Relaxed structures: HfCu2

In HfCu2, one Hf atom in 9 was replaced by Mn or Nb. All runs used one cell of 27 atoms, in which the atoms and the lattice relaxed.

HfCu2 (I4/mmm), relaxed in r2SCAN (VASP):
{"group": "I4/mmm", "cell": {"a": 3.257, "c": 8.362}, "sites": [["Cu", "4e", 0, 0, 0.3219], ["Hf", "2a", 0, 0, 0]]}

HfCu2 (I4/mmm), relaxed in PBEsol (VASP):
{"group": "I4/mmm", "cell": {"a": 3.239, "c": 8.331}, "sites": [["Cu", "4e", 0, 0, 0.3216], ["Hf", "2a", 0, 0, 0]]}

HfCu2 (I4/mmm), relaxed in SG4 (VASP):
{"group": "I4/mmm", "cell": {"a": 3.241, "c": 8.359}, "sites": [["Cu", "4e", 0, 0, 0.3214], ["Hf", "2a", 0, 0, 0]]}

Mn substituting for Hf in HfCu2 (I4/mmm), 1 in 9, spin-polarized, relaxed in r2SCAN (VASP):
{"group": "I4/mmm", "cell": {"a": 9.745, "c": 8.317}, "sites": [["Cu", "4e", 0, 0, 0.3138], ["Cu", "16m", 0.1664, 0.1664, 0.1751], ["Cu", "16n", 0, 0.3348, 0.3246], ["Hf", "8h", 0.165, 0.165, 0.5], ["Hf", "8i", 0, 0.3285, 0], ["Mn", "2a", 0, 0, 0]]}

Mn substituting for Hf in HfCu2 (I4/mmm), 1 in 9, spin-polarized, relaxed in PBEsol (VASP):
{"group": "I4/mmm", "cell": {"a": 9.679, "c": 8.278}, "sites": [["Cu", "4e", 0, 0, 0.3118], ["Cu", "16m", 0.1661, 0.1661, 0.1753], ["Cu", "16n", 0, 0.3345, 0.324], ["Hf", "8h", 0.1651, 0.1651, 0.5], ["Hf", "8i", 0, 0.3283, 0], ["Mn", "2a", 0, 0, 0]]}

Nb substituting for Hf in HfCu2 (I4/mmm), 1 in 9, relaxed in r2SCAN (VASP):
{"group": "I4/mmm", "cell": {"a": 9.715, "c": 8.396}, "sites": [["Cu", "4e", 0, 0, 0.3161], ["Cu", "16m", 0.1673, 0.1673, 0.1804], ["Cu", "16n", 0, 0.3366, 0.3237], ["Hf", "8h", 0.1663, 0.1663, 0.5], ["Hf", "8i", 0, 0.3279, 0], ["Nb", "2a", 0, 0, 0]]}

Nb substituting for Hf in HfCu2 (I4/mmm), 1 in 9, relaxed in PBEsol (VASP):
{"group": "I4/mmm", "cell": {"a": 9.65, "c": 8.372}, "sites": [["Cu", "4e", 0, 0, 0.3161], ["Cu", "16m", 0.1669, 0.1669, 0.1805], ["Cu", "16n", 0, 0.3361, 0.3231], ["Hf", "8h", 0.1663, 0.1663, 0.5], ["Hf", "8i", 0, 0.3284, 0], ["Nb", "2a", 0, 0, 0]]}

Nb substituting for Hf in HfCu2 (I4/mmm), 1 in 9, relaxed in SG4 (VASP):
{"group": "I4/mmm", "cell": {"a": 9.657, "c": 8.402}, "sites": [["Cu", "4e", 0, 0, 0.316], ["Cu", "16m", 0.1668, 0.1668, 0.1807], ["Cu", "16n", 0, 0.3361, 0.3229], ["Hf", "8h", 0.1664, 0.1664, 0.5], ["Hf", "8i", 0, 0.3284, 0], ["Nb", "2a", 0, 0, 0]]}
